Crystal record: Ba3SrFe2Se9 (P3m1)

This crystal was built from Ba3SrFe2O9 (P-3m1) by replacing O by Se.

Method
Our DFT code relaxed the cell in PBEsol, with our DFT code's soft PAW datasets, plane waves to 420 eV, Gaussian smearing of 0.1 eV. That geometry also served for the hybrid HSE06 (our DFT code).

Computing times, on virtual CPUs of a shared AMD EPYC server
Method | k-points | One run
PBEsol (our DFT code) | 5×5×4 | 3.8 min on 1 CPU
r2SCAN (our DFT code) | 5×5×4 | 1.7 min on 2 CPUs
TM (VASP) | 5×5×4 | not given
HSE06 (our DFT code) | 5×5×4 | 3.5 min on 16 CPUs
One run is the wall time to compute the 15-atom cell from scratch, at fixed geometry with those k-points, plus any analysis of its bands, orbitals and charges, which differs between methods.

The cell's proportions changed by 27% as it relaxed. To within 0.02 Å, the relaxed crystal has the higher symmetry P-3m1. A machine-learned potential finds that this structure, once disturbed, distorts and gains at least 124 meV per atom. In a test of crystals so near a higher symmetry, about one in twenty had stopped over 1 meV per atom short of its minimum. HSE06 tends to make a metal's bands too wide and its moments too large, so a GGA is often nearer to measurement. The density of states is a broadened average over interpolated bands, and can be 20% or more from the value at the Fermi level itself. Bulk Ba3SrFe2Se9 was computed with one antiparallel order, which can lower its symmetry. At its relaxed geometry under PBEsol, the parallel order ends about 35 meV per magnetic atom lower, so the moment, gap and stability given are not the ground state's.

Structure
The crystal is trigonal, P3m1 (No. 156), with a = 6.633 Å, c = 10.954 Å. Its sites are Se 3d (0.5001, 0.0001, 0.9999), 3d (0.1617, 0.3234, 0.7192), 3d (0.3232, 0.1616, 0.2808); Fe 1b (1/3, 2/3, 0.8364), 1c (2/3, 1/3, 0.1640); Sr 1a (0, 0, 0.5001); Ba 1a (0, 0, 0.9999), 1b (1/3, 2/3, 0.2362), 1c (2/3, 1/3, 0.7636).

Properties
Formation energy (eV/atom): PBEsol gives −1.014
Volume per atom (Å³): PBEsol gives 27.82
Density of states within 0.4 eV of E_F (states/eV per atom): PBEsol gives 0.69, HSE06 gives 0.28
Highest phonon at Γ (cm⁻¹): PBEsol gives 214

It has no band gap in PBEsol, and the states at the Fermi level are mainly Se p and Fe d. It has none in HSE06 either. PBEsol+DMFT in the program w2dynamics has no result, as it moved more charge than its fixed density allows.

Stability
At 0 K, PBEsol finds it unstable in this magnetic order, though r2SCAN in our DFT code finds no imaginary vibration at the zone centre.